Computed properties of CsGeS3 (P-1)

This crystal was modelled from CsSnS3 (P-1) by replacing Sn by Ge.

PBEsol: plane-wave DFT (VASP), gave the structure
HSE06: hybrid DFT (VASP), at the PBEsol geometry
PET-OMat-S: machine-learned potential, relaxed for itself

Computing times, on virtual CPUs of a shared Intel Xeon server
Method | k-points | One run
PBEsol (VASP) | 5×4×4 | 5.1 min on 1 CPU
SCAN+rVV10 (VASP) | 5×4×4 | 9.7 min on 2 CPUs
r2SCAN (VASP) | 5×4×4 | 2.8 min on 8 CPUs
PBE0 (VASP) | 3×2×2 | 3.8 min on 8 CPUs
HSE06 (VASP) | 3×3×3 | 7.6 min on 16 CPUs
PET-OMat-S | n/a | under 1 s on 1 CPU
One run is the wall time to compute the 10-atom cell from scratch, at fixed geometry with those k-points, plus any analysis of its bands, orbitals and charges, which differs between methods. Semilocal runs correct the energies, forces and stresses of HSE06 (VASP) for a coarse k-mesh, and a single run's time leaves them out.

The formation energy's elemental references include the S8 molecule. The HSE06 k-mesh is coarse, which can put its gap about 0.05 eV off.

Triclinic, P-1 (No. 2), with a = 6.425 Å, b = 7.130 Å, c = 7.579 Å, α = 101.5°, β = 105.8°, γ = 113.7°
S 2i (0.182, 0.628, 0.590), 2i (0.211, 0.207, 0.692), 2i (0.654, 0.068, 0.740)
Ge 2i (0.785, 0.075, 0.498)
Cs 2i (0.216, 0.347, 0.178)

Cs has 8 S at 3.46 to 3.79 Å; Ge has 5 S at 2.22 to 2.54 Å.

Property | Method and value
Band gap (eV) | PBEsol gives 1.47, HSE06 gives 2.60
Formation energy (eV/atom) | PBEsol gives −0.717, PET-OMat-S gives −0.682
Volume per atom (Å³) | PBEsol gives 28.64, PET-OMat-S gives 31.05
Bulk modulus (GPa) | PET-OMat-S gives 17
Harmonic-mean electron mass (m_e) | PBEsol gives 0.762
Harmonic-mean hole mass (m_e) | PBEsol gives 2.03

In PBEsol the gap is indirect; the valence edge is mainly S p; the conduction edge is mainly S p and Ge s. PBE0 typically makes a semiconductor's gap 0.5 eV too wide. The hybrid PBE0 in the program VASP disagrees on the band gap, giving 3.33 eV.

At 0 K, PET-OMat-S finds a vibration that is very soft or unstable.